Crystal record: Pd3Ni3GeSi5 (P4mm)

The starting structure is that of NiSi (Pmmn), with 1/6 of the Si replaced by Ge and 1/2 of the Ni replaced by Pd in one ordered arrangement.

Our DFT code relaxed the cell in r2SCAN, with our DFT code's soft PAW datasets, plane waves to 500 eV, Gaussian smearing of 0.1 eV. A copy was also relaxed with the hybrid HSE06 (our DFT code) and PBEsol (our DFT code).

Computing times, on virtual CPUs of a shared AMD EPYC server
Method | k-points | One run
r2SCAN (our DFT code) | 10×10×2 | 92 s on 1 CPU
r2SCAN (VASP) | 10×10×2 | not given
PBEsol (our DFT code) | 10×10×2 | 54 s on 1 CPU
MGGAC (VASP) | 10×10×2 | not given
r2SCAN+rVV10 (our DFT code) | 10×10×2 | 46 s on 1 CPU
HSE12s (our DFT code) | 10×10×2 | 64 s on 6 CPUs
HSE06 (our DFT code) | 10×10×2 | 68 s on 6 CPUs
One run is the wall time to compute the 12-atom cell from scratch, at fixed geometry with those k-points, plus any analysis of its bands, orbitals and charges, which differs between methods.

The properties listed below are for a state with no moment on Ni. HSE06 tends to make a metal's bands too wide and its moments too large, so a GGA is often nearer to measurement. The density of states is a broadened average over interpolated bands, and can be 20% or more from the value at the Fermi level itself. The k-mesh alone can make changes of about 3% in the density of states, so its trend here is hardly resolved.

Formation energy (eV/atom): r2SCAN gives −0.359, HSE06 gives −0.480, PBEsol gives −0.496
Volume per atom (Å³): r2SCAN gives 13.09, HSE06 gives 12.99, PBEsol gives 12.93
Bulk modulus (GPa): HSE06 gives 172, PBEsol gives 175
Density of states within 0.4 eV of E_F (states/eV per atom): r2SCAN gives 0.28, HSE06 gives 0.22, PBEsol gives 0.30

It has no band gap in r2SCAN. It has none in HSE12s or HSE06 either.

At 0 K, the machine-learned potential SevenNet-l3i5 finds almost no stiffness against one strain.

data_Pd3Ni3GeSi5
_symmetry_space_group_name_H-M 'P4mm'
_symmetry_Int_Tables_number 99
_cell_length_a 3.275
_cell_length_b 3.275
_cell_length_c 14.645
_cell_angle_alpha 90
_cell_angle_beta 90
_cell_angle_gamma 90
loop_
_atom_site_label
_atom_site_fract_x
_atom_site_fract_y
_atom_site_fract_z
Si1 0 0 0.0608
Si2 0.5 0.5 0.2701
Si3 0 0 0.3722
Si4 0.5 0.5 0.6188
Si5 0.5 0.5 0.9575
Ni1 0 0 0.2155
Ni2 0.5 0.5 0.1149
Ni3 0.5 0.5 0.7819
Ge1 0 0 0.7248
Pd1 0 0 0.5521
Pd2 0.5 0.5 0.4372
Pd3 0 0 0.8943